Sr3SmV2O9 (P63/mmc)

The starting structure is that of Ba3SmRu2O9 (P63/mmc), with Ru replaced by V, and Ba replaced by Sr.

Method
VASP relaxed the atoms and the lattice in PBE+U, with PBE PAW potentials (O, V_pv, Sr_sv, Sm_3), a 520 eV cutoff, Gaussian smearing of 0.05 eV, U = 3.25 eV on V d and 5×5×2 k-points along the computed cell's own vectors. r2SCAN was run once at that geometry, with no U, from the same starting spins. The spins are collinear and spin–orbit coupling is left out, so no moment has an orbital part. An atom's moment is the part within a sphere round it, so the atoms' moments needn't add up to the cell's. In a test, a search of spin orders like the one below ended with antiparallel spins for three in four known antiferromagnets, and with parallel ones for seven in eight ferromagnets.

Computing times, on virtual CPUs of a shared server
Method | k-points | Work | Runs | Total CPU time
PBE+U (VASP) | 5×5×2 | 1 cell of 30 atoms, relaxed | 6 | 5 h
r2SCAN (VASP) | 5×5×2 | 1 cell of 30 atoms, fixed geometry | 1 | 97 min
A total includes any relaxation, mostly from another method's geometry, and further runs for band edges, spin states, other properties or references, whose cells and meshes can differ.

A machine-learned potential finds that the relaxed structure, once disturbed, distorts and gains about 31 meV per atom or more. The 4f electrons of Sm are frozen in the core, as in Sm³⁺, so no computed moment includes theirs. By Hund's rules the free ion has 0.71 μB, from spin and orbit together, and a crystal's field can lower that. The PBE+U formation energy is against the pure elements, each relaxed by the same method but with no U on V. It includes the fitted corrections of Wang et al. (2021) that the Materials Project uses: −0.687 eV for each O and −1.700 eV for each V. In a test on known compounds, such values lay typically 0.05 eV per atom from measured enthalpies, and over 0.18 in one case of ten. It doesn't show whether the crystal is stable against other compounds.

Structure
The crystal is hexagonal (P63/mmc). Its 30-atom cell in extended XYZ format, in Å:
30
Lattice="5.7495 0 0 -2.8748 4.9792 0 0 0 14.9615" pbc="T T T"
O 2.875 3.248 8.976
O 1.499 0.866 8.976
O 4.25 0.866 8.976
O -1.376 4.114 1.495
O 1.376 4.114 5.986
O 0 1.731 1.495
O 1.376 4.114 1.495
O 2.875 3.248 13.466
O 4.25 0.866 13.466
O -1.376 4.114 5.986
O 0 1.731 5.986
O 1.499 0.866 13.466
O 4.227 2.44 11.221
O 0 4.88 3.74
O 1.352 2.539 3.74
O 1.523 2.44 11.221
O 2.875 0.099 11.221
O -1.352 2.539 3.74
V 2.875 1.66 12.539
V 0 3.319 5.058
V 0 3.319 2.422
V 2.875 1.66 9.903
Sr 2.875 1.66 1.904
Sr 0 0 11.221
Sr 0 3.319 13.057
Sr 0 3.319 9.385
Sr 2.875 1.66 5.576
Sr 0 0 3.74
Sm 0 0 0
Sm 0 0 7.481

Spin moments in μB, without the 4f electrons of Sm, in the same order of atoms:
PBE+U: −0.01 −0.01 −0.01 −0.01 −0.01 −0.01 −0.01 −0.01 −0.01 −0.01 −0.01 −0.01 0.01 0.01 0.01 0.01 0.01 0.01 0.48 0.48 0.48 0.48 0.00 0.00 0.00 0.00 0.00 0.00 0.01 0.01
r2SCAN: −0.01 −0.01 −0.01 −0.01 −0.01 −0.01 −0.01 −0.01 −0.01 −0.01 −0.01 −0.01 0.02 0.02 0.02 0.02 0.02 0.02 0.44 0.44 0.44 0.44 0.00 0.00 0.00 0.00 0.00 0.00 0.01 0.01

Results
Property | Method and value
Net spin moment of the 30-atom cell, without the 4f electrons of Sm | PBE+U gives 2.00 μB, r2SCAN gives 2.00 μB
Formation energy | PBE+U gives −3.030 eV/atom
Volume | PBE+U gives 14.28 Å³ per atom

In PBE+U the state given has parallel spins, and a gap at the computed k-points. Its spins started with sizes of 3 μB on V. The crystal was first relaxed from a start with parallel spins, and two other patterns of signs were then tried at that geometry. The first state is the one given. The nearest other had antiparallel spins that cancel, and lay 2 meV per atom of V above it. So small a difference leaves the true order open. The relaxation kept the symmetry of the atoms and their starting spins. Any distortions of under 0.02 Å were then averaged out.